SiC11 (P-6m2)

The starting structure is that of C (P6_3/mmc), with 1/12 of the C replaced by Si in one ordered arrangement.

How was it computed?
rev-vdW-DF2: plane-wave DFT (VASP), gave the structure

Computing times, on virtual CPUs of a shared server
Method | k-points | One run
rev-vdW-DF2 (VASP) | 15×15×2 | 3.3 min on 1 CPU
r2SCAN+rVV10 (VASP) | 15×15×2 | 33 min on 1 CPU
One run is the wall time to compute the 12-atom cell from scratch, at fixed geometry with those k-points, plus any analysis of its bands, orbitals and charges, which differs between methods.

A machine-learned potential finds that this structure, once disturbed, distorts and gains at least 450 meV per atom. The formation energy's elemental references include diamond-cubic C.

What does the calculation predict?
Method | Formation energy (eV/atom) | Volume per atom (Å³)
rev-vdW-DF2 | 0.571 | 9.99

It has no band gap in rev-vdW-DF2.

What is known of its stability?
In rev-vdW-DF2 it is unstable against its elements.

Where are the atoms?
The crystal is hexagonal (P-6m2). Its primitive cell in extended XYZ format, in Å:
12
Lattice="2.6017 0 0 -1.3009 2.2532 0 0 0 20.4499" pbc="T T T"
C 0 0 16.9
C 0 0 0
C 0 1.502 16.9
C 0 0 3.55
C 0 0 6.885
C 0 1.502 3.55
C 1.301 0.751 6.885
C 0 0 10.225
C 0 0 13.565
C 0 1.502 10.225
C 1.301 0.751 13.565
Si 1.301 0.751 0

Si has 3 C at 1.50 Å.